Lu4ErV2B7 (Cmmm)

The starting structure is that of Lu5Re2C7 (Cmmm), with the Lu on one of its sites replaced by Er, Re replaced by V, and C replaced by B.

VASP relaxed the atoms and the lattice in PBE, with PBE PAW potentials (B, V_pv, Er_3, Lu_3), a 520 eV cutoff, Gaussian smearing of 0.1 eV and 4×4×8 k-points along the computed cell's own vectors. The spins are collinear and spin–orbit coupling is left out, so no moment has an orbital part. An atom's moment is the part within a sphere round it, so the atoms' moments needn't add up to the cell's. In a test, a search of spin orders like the one below ended with antiparallel spins for three in four known antiferromagnets, and with parallel ones for seven in eight ferromagnets.

Computing times, on virtual CPUs of a shared Intel Xeon server
Method | k-points | Work | Runs | Total CPU time
PBE (VASP) | 4×4×8 | 1 cell of 14 atoms, relaxed | 7 | 9.8 h
A total includes any relaxation, mostly from another method's geometry, and further runs for band edges, spin states, other properties or references, whose cells and meshes can differ.

The 4f electrons of Er are frozen in the core, as in Er³⁺, so no computed moment includes theirs. By Hund's rules the free ion has 9 μB, from spin and orbit together, and a crystal's field can lower that. The PBE formation energy is against the pure elements, each relaxed by the same method, and has no fitted corrections. In a test on known compounds, such values lay typically 0.05 eV per atom from measured enthalpies, and over 0.18 in one case of ten. It doesn't show whether the crystal is stable against other compounds.

The crystal is orthorhombic, Cmmm (No. 65), with a = 8.361 Å, b = 14.683 Å, c = 3.519 Å. These and the sites are of the conventional cell, and the computed one has 14 atoms.

Element | Site | Position | Spin moment in PBE, without the 4f electrons of Er (μB)
B | 4g | 0.1910, 0, 0 | 0.03
B | 2a | 0, 0, 0 | 0.00
B | 4j | 0, 0.3597, 1/2 | −0.02
B | 4e | 1/4, 1/4, 0 | 0.00
V | 4i | 0, 0.2846, 0 | 0.23
Er | 2b | 0, 1/2, 0 | 0.01
Lu | 8q | 0.2003, 0.1260, 1/2 | 0.04

Property | Method and value
Net spin moment of the 14-atom cell, without the 4f electrons of Er | PBE gives 0.89 μB
Formation energy | PBE gives −0.042 eV/atom
Volume | PBE gives 15.43 Å³ per atom

In PBE the state given has parallel spins, and no gap or one of under 0.1 eV. Its spins started with sizes of 2.5 μB on V. The crystal was first relaxed from a start with parallel spins, and two other patterns of signs were then tried at that geometry. The first state is the one given. The nearest other had antiparallel spins that cancel, and lay within 1 meV per atom of V of it, above or below. So small a difference leaves the true order open. The relaxation kept the symmetry of the atoms and their starting spins. Any distortions of under 0.02 Å were then averaged out.